Relaxed structures: WMo6

Biaxial strain was applied to WMo6 in the (010) plane. Positive strain is tensile. Indices refer to the conventional cell of the ordered crystal (Fmmm). On the cubic axes of the simpler crystal in which Mo and W aren't told apart, (010) is of the type {110}. The atoms and the rest of the lattice relaxed, so that the only stress is the imposed one.

WMo6 (Fmmm), relaxed in LAK (VASP):
{"group": "Fmmm", "cell": {"a": 3.198, "b": 4.527, "c": 31.674}, "sites": [["Mo", "8i", 0, 0, 0.0714], ["Mo", "8i", 0, 0, 0.2143], ["Mo", "8i", 0, 0, 0.357], ["W", "4b", 0, 0, 0.5]]}

WMo6 (Fmmm), -1% biaxial strain in the (010) plane, relaxed in PBEsol (VASP):
{"group": "Fmmm", "cell": {"a": 3.101, "b": 4.473, "c": 30.747}, "sites": [["Mo", "8i", 0, 0, 0.0718], ["Mo", "8i", 0, 0, 0.2144], ["Mo", "8i", 0, 0, 0.3568], ["W", "4b", 0, 0, 0.5]]}

WMo6 (Fmmm), -2% biaxial strain in the (010) plane, relaxed in PBEsol (VASP):
{"group": "Fmmm", "cell": {"a": 3.07, "b": 4.512, "c": 30.436}, "sites": [["Mo", "8i", 0, 0, 0.0719], ["Mo", "8i", 0, 0, 0.2144], ["Mo", "8i", 0, 0, 0.3568], ["W", "4b", 0, 0, 0.5]]}

WMo6 (Fmmm), -3% biaxial strain in the (010) plane, relaxed in PBEsol (VASP):
{"group": "Fmmm", "cell": {"a": 3.038, "b": 4.552, "c": 30.126}, "sites": [["Mo", "8i", 0, 0, 0.0719], ["Mo", "8i", 0, 0, 0.2144], ["Mo", "8i", 0, 0, 0.3568], ["W", "4b", 0, 0, 0.5]]}

WMo6 (Fmmm), -3% biaxial strain in the (010) plane, relaxed in LAK (VASP):
{"group": "Fmmm", "cell": {"a": 3.102, "b": 4.635, "c": 30.724}, "sites": [["Mo", "8i", 0, 0, 0.0717], ["Mo", "8i", 0, 0, 0.2143], ["Mo", "8i", 0, 0, 0.3569], ["W", "4b", 0, 0, 0.5]]}

WMo6 (Fmmm), -3% biaxial strain in the (010) plane, other dimensions held, relaxed in PBEsol (VASP):
{"group": "Fmmm", "cell": {"a": 3.038, "b": 4.433, "c": 30.126}, "sites": [["Mo", "8i", 0, 0, 0.072], ["Mo", "8i", 0, 0, 0.2144], ["Mo", "8i", 0, 0, 0.3568], ["W", "4b", 0, 0, 0.5]]}
